Relaxed structures: Sr2RuH6

In Sr2RuH6, every Sr atom was replaced by Mg, Ca or Ba. Each began in the structure of Sr2RuH6, and the atoms and the lattice relaxed within its symmetry.

Sr2RuH6 (Fm-3m), relaxed in PBEsol (VASP):
{"group": "Fm-3m", "cell": {"a": 7.525}, "sites": [["H", "24e", 0, 0, 0.2278], ["Ru", "4a", 0, 0, 0], ["Sr", "8c", 0.25, 0.25, 0.25]]}

Sr2RuH6 (Fm-3m), relaxed in optB88-vdW (SIESTA):
{"group": "Fm-3m", "cell": {"a": 7.589}, "sites": [["H", "24e", 0, 0, 0.2292], ["Ru", "4a", 0, 0, 0], ["Sr", "8c", 0.25, 0.25, 0.25]]}

Mg2RuH6 (Fm-3m), relaxed in LDA (Quantum ESPRESSO):
{"group": "Fm-3m", "cell": {"a": 6.516}, "sites": [["H", "24e", 0, 0, 0.256], ["Mg", "8c", 0.25, 0.25, 0.25], ["Ru", "4a", 0, 0, 0]]}

Mg2RuH6 (Fm-3m), relaxed in optB88-vdW (SIESTA):
{"group": "Fm-3m", "cell": {"a": 6.64}, "sites": [["H", "24e", 0, 0, 0.2543], ["Mg", "8c", 0.25, 0.25, 0.25], ["Ru", "4a", 0, 0, 0]]}

Ca2RuH6 (Fm-3m), relaxed in PBEsol (VASP):
{"group": "Fm-3m", "cell": {"a": 7.124}, "sites": [["Ca", "8c", 0.25, 0.25, 0.25], ["H", "24e", 0, 0, 0.2393], ["Ru", "4a", 0, 0, 0]]}

Ca2RuH6 (Fm-3m), relaxed in optB88-vdW (SIESTA):
{"group": "Fm-3m", "cell": {"a": 7.186}, "sites": [["Ca", "8c", 0.25, 0.25, 0.25], ["H", "24e", 0, 0, 0.2401], ["Ru", "4a", 0, 0, 0]]}

Ba2RuH6 (Fm-3m), relaxed in PBEsol (VASP):
{"group": "Fm-3m", "cell": {"a": 7.927}, "sites": [["Ba", "8c", 0.25, 0.25, 0.25], ["H", "24e", 0, 0, 0.2172], ["Ru", "4a", 0, 0, 0]]}

Ba2RuH6 (Fm-3m), relaxed in LDA (Quantum ESPRESSO):
{"group": "Fm-3m", "cell": {"a": 7.878}, "sites": [["Ba", "8c", 0.25, 0.25, 0.25], ["H", "24e", 0, 0, 0.2177], ["Ru", "4a", 0, 0, 0]]}

Ba2RuH6 (Fm-3m), relaxed in optB88-vdW (SIESTA):
{"group": "Fm-3m", "cell": {"a": 8.023}, "sites": [["Ba", "8c", 0.25, 0.25, 0.25], ["H", "24e", 0, 0, 0.2184], ["Ru", "4a", 0, 0, 0]]}

Ca2RuH6 (Fm-3m), held on the lattice of Sr2RuH6, relaxed in PBEsol (VASP):
{"group": "Fm-3m", "cell": {"a": 7.525}, "sites": [["Ca", "8c", 0.25, 0.25, 0.25], ["H", "24e", 0, 0, 0.228], ["Ru", "4a", 0, 0, 0]]}

Ca2RuH6 (Fm-3m), held on the lattice of Sr2RuH6, relaxed in LDA (Quantum ESPRESSO):
{"group": "Fm-3m", "cell": {"a": 7.442}, "sites": [["Ca", "8c", 0.25, 0.25, 0.25], ["H", "24e", 0, 0, 0.2297], ["Ru", "4a", 0, 0, 0]]}

Ca2RuH6 (Fm-3m), held on the lattice of Sr2RuH6, relaxed in optB88-vdW (SIESTA):
{"group": "Fm-3m", "cell": {"a": 7.589}, "sites": [["Ca", "8c", 0.25, 0.25, 0.25], ["H", "24e", 0, 0, 0.2294], ["Ru", "4a", 0, 0, 0]]}
